Crystal record: CrW3C2N2 (P3m1)

This crystal was modelled from CrMo3C2N2 (P3m1; itself made from MoN by substitution) by replacing Mo by W.

Method
Our DFT code relaxed the cell in r2SCAN, with our DFT code's soft PAW datasets, plane waves to 500 eV, Gaussian smearing of 0.1 eV. A copy was also relaxed with the hybrid HSE06 (our DFT code) and PBEsol (our DFT code).

Computing times, on virtual CPUs of a shared AMD EPYC server
Method | k-points | One run
r2SCAN (our DFT code) | 16×16×4 | 83 s on 1 CPU
PBEsol (our DFT code) | 16×16×4 | 41 s on 1 CPU
TASK (VASP) | 16×16×4 | not given
r2SCAN+rVV10 (our DFT code) | 16×16×4 | 55 s on 1 CPU
HSE06 (our DFT code) | 13×13×3 | 95 s on 4 CPUs
HISS+SOC (our DFT code) | 13×13×3 | 1.8 min on 16 CPUs
RPA@r2SCAN (VASP) | n/a | not given
PBEsol+DMFT (w2dynamics) | 18×18×4 | not given
One run is the wall time to compute the 8-atom cell from scratch, at fixed geometry with those k-points, plus any analysis of its bands, orbitals and charges, which differs between methods. The RPA's time for a cell covers about twenty starts of its program, on the primitive cell and several k-meshes, which count as one run. DMFT's k-points and times are for primitive cells, which can have fewer atoms, and one run covers its bands and all the iterations of its loop.

The properties listed below are for a state with no moment on Cr. The formation energy's elemental references include diamond-cubic C. HSE06 tends to make a metal's bands too wide and its moments too large, so a GGA is often nearer to measurement. The density of states is a broadened average over interpolated bands, and can be 20% or more from the value at the Fermi level itself.

Properties
Formation energy (eV/atom): r2SCAN gives −0.193, HSE06 gives −0.004, PBEsol gives −0.300
Volume per atom (Å³): r2SCAN gives 9.76, HSE06 gives 9.59, PBEsol gives 9.63
Bulk modulus (GPa): r2SCAN gives 384, HSE06 gives 408, PBEsol gives 391
Density of states at E_F (states/eV per atom): r2SCAN gives 0.33, HSE06 gives 0.28, PBEsol gives 0.34
Shear modulus (GPa): r2SCAN gives 263, HSE06 gives 288, PBEsol gives 266

It has no band gap in r2SCAN, and the states at the Fermi level are mainly W d and Cr d. It has none in HSE06 or HISS+SOC either. The machine-learned potential MACE-MPA-0 disagrees on the shear modulus, giving 177 GPa. Dynamical mean-field theory (PBEsol+DMFT in w2dynamics; U = 5.7 eV and J = 0.7 eV on Cr d; a static U of 6 eV on N p) describes the paramagnet at 600 K. Such results depend on U and J, and some true Mott insulators stay metals. The paramagnet is a Fermi liquid. It has a mass enhancement of 1.1 and no large unscreened d moment.

Stability
At 0 K, PBEsol finds no imaginary vibration at the zone centre. The RPA's numerical error is about 5 meV per atom in a crystal with a clear gap and 15 in one without, or at times three times that, so it doesn't resolve smaller differences. Its formation energies count from magnetic elements whose own energies can be 0.1 to 0.2 eV per atom off. In RPA@r2SCAN (VASP), at the r2SCAN geometry, this crystal's formation energy from the elements is −0.188 eV/atom.

Structure
The crystal is trigonal (P3m1). Its primitive cell in POSCAR format:
CrW3C2N2
1.0
2.8345 0 0
-1.4172 2.4547 0
0 0 11.2194
C N Cr W
2 2 1 3
Direct
0.6667 0.3333 0.874
0.3333 0.6667 0.139
0.3333 0.6667 0.3647
0.6667 0.3333 0.6258
0 0 0.2483
0 0 0.7508
0 0 0.4912
0 0 0.0063